Relaxed structures: Ba2YTaO6

In Ba2YTaO6, every Y atom was replaced by Sc, In, La or Lu. Each began in the structure of Ba2YTaO6, and the atoms and the lattice relaxed within its symmetry.

Ba2YTaO6 (I4/m), relaxed in SCAN+rVV10 (VASP):
{"group": "I4/m", "cell": {"a": 5.943, "c": 8.455}, "sites": [["Ba", "4d", 0, 0.5, 0.25], ["O", "4e", 0, 0, 0.2644], ["O", "8h", 0.209, 0.7381, 0.5], ["Ta", "2b", 0, 0, 0.5], ["Y", "2a", 0, 0, 0]]}

Ba2ScTaO6 (Fm-3m), relaxed in SCAN+rVV10 (VASP):
{"group": "Fm-3m", "cell": {"a": 8.215}, "sites": [["Ba", "8c", 0.25, 0.25, 0.25], ["O", "24e", 0, 0, 0.2572], ["Sc", "4a", 0, 0, 0], ["Ta", "4b", 0, 0, 0.5]]}

Ba2InTaO6 (Fm-3m), relaxed in SCAN+rVV10 (VASP):
{"group": "Fm-3m", "cell": {"a": 8.277}, "sites": [["Ba", "8c", 0.25, 0.25, 0.25], ["In", "4a", 0, 0, 0], ["O", "24e", 0, 0, 0.2603], ["Ta", "4b", 0, 0, 0.5]]}

Ba2LaTaO6 (I4/m), relaxed in SCAN+rVV10 (VASP):
{"group": "I4/m", "cell": {"a": 6.049, "c": 8.726}, "sites": [["Ba", "4d", 0, 0.5, 0.25], ["La", "2a", 0, 0, 0], ["O", "4e", 0, 0, 0.2709], ["O", "8h", 0.1752, 0.7206, 0.5], ["Ta", "2b", 0, 0, 0.5]]}

Ba2LuTaO6 (Fm-3m), relaxed in SCAN+rVV10 (VASP) (doubtful: the cell's symmetry or starting geometry may have kept it from a lower structure):
{"group": "Fm-3m", "cell": {"a": 8.356}, "sites": [["Ba", "8c", 0.25, 0.25, 0.25], ["Lu", "4a", 0, 0, 0], ["O", "24e", 0, 0, 0.2619], ["Ta", "4b", 0, 0, 0.5]]}

Ba2ScTaO6 (I4/mmm), held on the lattice of Ba2YTaO6, relaxed in SCAN+rVV10 (VASP):
{"group": "I4/mmm", "cell": {"a": 5.943, "c": 8.455}, "sites": [["Ba", "4d", 0, 0.5, 0.25], ["O", "4e", 0, 0, 0.2599], ["O", "8h", 0.2409, 0.2409, 0.5], ["Sc", "2a", 0, 0, 0], ["Ta", "2b", 0, 0, 0.5]]}
